Relaxed structures: HfSn3S7Se

In HfSn3S7Se, every Hf atom was replaced by Ge, Zr, Nb or Mo. Each began in the structure of HfSn3S7Se, and the atoms and the lattice relaxed within its symmetry.

HfSn3S7Se (P3m1), relaxed in r2SCAN+rVV10:
{"group": "P3m1", "cell": {"a": 3.673, "c": 23.931}, "sites": [["Hf", "1b", "1/3", "2/3", 0.0018], ["S", "1a", 0, 0, 0.1872], ["S", "1a", 0, 0, 0.4357], ["S", "1a", 0, 0, 0.9426], ["S", "1c", "2/3", "1/3", 0.0612], ["S", "1c", "2/3", "1/3", 0.3093], ["S", "1c", "2/3", "1/3", 0.5577], ["S", "1c", "2/3", "1/3", 0.8166], ["Se", "1a", 0, 0, 0.6877], ["Sn", "1b", "1/3", "2/3", 0.2482], ["Sn", "1b", "1/3", "2/3", 0.4966], ["Sn", "1b", "1/3", "2/3", 0.7553]]}

HfSn3S7Se (P3m1), relaxed in rVV10:
{"group": "P3m1", "cell": {"a": 3.743, "c": 23.572}, "sites": [["Hf", "1b", "1/3", "2/3", 0.002], ["S", "1a", 0, 0, 0.1858], ["S", "1a", 0, 0, 0.4331], ["S", "1a", 0, 0, 0.9418], ["S", "1c", "2/3", "1/3", 0.0624], ["S", "1c", "2/3", "1/3", 0.3122], ["S", "1c", "2/3", "1/3", 0.5596], ["S", "1c", "2/3", "1/3", 0.8184], ["Se", "1a", 0, 0, 0.6846], ["Sn", "1b", "1/3", "2/3", 0.2489], ["Sn", "1b", "1/3", "2/3", 0.4962], ["Sn", "1b", "1/3", "2/3", 0.7549]]}

GeSn3S7Se (P3m1), relaxed in r2SCAN+rVV10:
{"group": "P3m1", "cell": {"a": 3.623, "c": 23.912}, "sites": [["Ge", "1b", "1/3", "2/3", 0.0015], ["S", "1a", 0, 0, 0.1835], ["S", "1a", 0, 0, 0.4351], ["S", "1a", 0, 0, 0.9461], ["S", "1c", "2/3", "1/3", 0.0571], ["S", "1c", "2/3", "1/3", 0.3071], ["S", "1c", "2/3", "1/3", 0.5587], ["S", "1c", "2/3", "1/3", 0.8205], ["Se", "1a", 0, 0, 0.69], ["Sn", "1b", "1/3", "2/3", 0.2452], ["Sn", "1b", "1/3", "2/3", 0.4968], ["Sn", "1b", "1/3", "2/3", 0.7584]]}

GeSn3S7Se (P3m1), relaxed in rVV10:
{"group": "P3m1", "cell": {"a": 3.707, "c": 23.384}, "sites": [["Ge", "1b", "1/3", "2/3", 0.0017], ["S", "1a", 0, 0, 0.1802], ["S", "1a", 0, 0, 0.4322], ["S", "1a", 0, 0, 0.9436], ["S", "1c", "2/3", "1/3", 0.0598], ["S", "1c", "2/3", "1/3", 0.3086], ["S", "1c", "2/3", "1/3", 0.5607], ["S", "1c", "2/3", "1/3", 0.8244], ["Se", "1a", 0, 0, 0.6883], ["Sn", "1b", "1/3", "2/3", 0.2443], ["Sn", "1b", "1/3", "2/3", 0.4963], ["Sn", "1b", "1/3", "2/3", 0.7599]]}

ZrSn3S7Se (P3m1), relaxed in r2SCAN+rVV10:
{"group": "P3m1", "cell": {"a": 3.685, "c": 23.879}, "sites": [["S", "1a", 0, 0, 0.1873], ["S", "1a", 0, 0, 0.4356], ["S", "1a", 0, 0, 0.9417], ["S", "1c", "2/3", "1/3", 0.0621], ["S", "1c", "2/3", "1/3", 0.3093], ["S", "1c", "2/3", "1/3", 0.5576], ["S", "1c", "2/3", "1/3", 0.8166], ["Se", "1a", 0, 0, 0.6877], ["Sn", "1b", "1/3", "2/3", 0.2482], ["Sn", "1b", "1/3", "2/3", 0.4966], ["Sn", "1b", "1/3", "2/3", 0.7553], ["Zr", "1b", "1/3", "2/3", 0.0018]]}

NbSn3S7Se (P3m1), relaxed in r2SCAN+rVV10:
{"group": "P3m1", "cell": {"a": 3.616, "c": 23.9}, "sites": [["Nb", "1b", "1/3", "2/3", 0.0016], ["S", "1a", 0, 0, 0.1829], ["S", "1a", 0, 0, 0.4349], ["S", "1a", 0, 0, 0.9422], ["S", "1c", "2/3", "1/3", 0.0611], ["S", "1c", "2/3", "1/3", 0.3068], ["S", "1c", "2/3", "1/3", 0.5588], ["S", "1c", "2/3", "1/3", 0.821], ["Se", "1a", 0, 0, 0.6903], ["Sn", "1b", "1/3", "2/3", 0.2448], ["Sn", "1b", "1/3", "2/3", 0.4968], ["Sn", "1b", "1/3", "2/3", 0.7588]]}

NbSn3S7Se (P3m1), relaxed in rVV10:
{"group": "P3m1", "cell": {"a": 3.685, "c": 23.578}, "sites": [["Nb", "1b", "1/3", "2/3", 0.0019], ["S", "1a", 0, 0, 0.1812], ["S", "1a", 0, 0, 0.4325], ["S", "1a", 0, 0, 0.9415], ["S", "1c", "2/3", "1/3", 0.0624], ["S", "1c", "2/3", "1/3", 0.3092], ["S", "1c", "2/3", "1/3", 0.5605], ["S", "1c", "2/3", "1/3", 0.8231], ["Se", "1a", 0, 0, 0.6876], ["Sn", "1b", "1/3", "2/3", 0.2452], ["Sn", "1b", "1/3", "2/3", 0.4963], ["Sn", "1b", "1/3", "2/3", 0.7587]]}

MoSn3S7Se (P3m1), unstable to distortion according to a learned potential, relaxed in r2SCAN+rVV10:
{"group": "P3m1", "cell": {"a": 3.592, "c": 23.753}, "sites": [["Mo", "1b", "1/3", "2/3", 0.0016], ["S", "1a", 0, 0, 0.1795], ["S", "1a", 0, 0, 0.4342], ["S", "1a", 0, 0, 0.9441], ["S", "1c", "2/3", "1/3", 0.0592], ["S", "1c", "2/3", "1/3", 0.3048], ["S", "1c", "2/3", "1/3", 0.5596], ["S", "1c", "2/3", "1/3", 0.8244], ["Se", "1a", 0, 0, 0.6922], ["Sn", "1b", "1/3", "2/3", 0.2421], ["Sn", "1b", "1/3", "2/3", 0.4968], ["Sn", "1b", "1/3", "2/3", 0.7615]]}

MoSn3S7Se (P3m1), unstable to distortion according to a learned potential, relaxed in rVV10:
{"group": "P3m1", "cell": {"a": 3.664, "c": 23.431}, "sites": [["Mo", "1b", "1/3", "2/3", 0.0019], ["S", "1a", 0, 0, 0.1778], ["S", "1a", 0, 0, 0.4317], ["S", "1a", 0, 0, 0.9434], ["S", "1c", "2/3", "1/3", 0.0604], ["S", "1c", "2/3", "1/3", 0.3071], ["S", "1c", "2/3", "1/3", 0.5612], ["S", "1c", "2/3", "1/3", 0.8266], ["Se", "1a", 0, 0, 0.6897], ["Sn", "1b", "1/3", "2/3", 0.2424], ["Sn", "1b", "1/3", "2/3", 0.4963], ["Sn", "1b", "1/3", "2/3", 0.7616]]}

GeSn3S7Se (P3m1), held on the lattice of HfSn3S7Se, relaxed in r2SCAN+rVV10:
{"group": "P3m1", "cell": {"a": 3.674, "c": 23.922}, "sites": [["Ge", "1b", "1/3", "2/3", 0.0015], ["S", "1a", 0, 0, 0.1839], ["S", "1a", 0, 0, 0.4357], ["S", "1a", 0, 0, 0.9466], ["S", "1c", "2/3", "1/3", 0.0565], ["S", "1c", "2/3", "1/3", 0.3061], ["S", "1c", "2/3", "1/3", 0.5579], ["S", "1c", "2/3", "1/3", 0.8202], ["Se", "1a", 0, 0, 0.6911], ["Sn", "1b", "1/3", "2/3", 0.245], ["Sn", "1b", "1/3", "2/3", 0.4968], ["Sn", "1b", "1/3", "2/3", 0.7588]]}

GeSn3S7Se (P3m1), held on the lattice of HfSn3S7Se, relaxed in rVV10:
{"group": "P3m1", "cell": {"a": 3.744, "c": 23.565}, "sites": [["Ge", "1b", "1/3", "2/3", 0.0016], ["S", "1a", 0, 0, 0.1806], ["S", "1a", 0, 0, 0.433], ["S", "1a", 0, 0, 0.9443], ["S", "1c", "2/3", "1/3", 0.059], ["S", "1c", "2/3", "1/3", 0.3073], ["S", "1c", "2/3", "1/3", 0.5598], ["S", "1c", "2/3", "1/3", 0.824], ["Se", "1a", 0, 0, 0.6897], ["Sn", "1b", "1/3", "2/3", 0.2439], ["Sn", "1b", "1/3", "2/3", 0.4963], ["Sn", "1b", "1/3", "2/3", 0.7603]]}
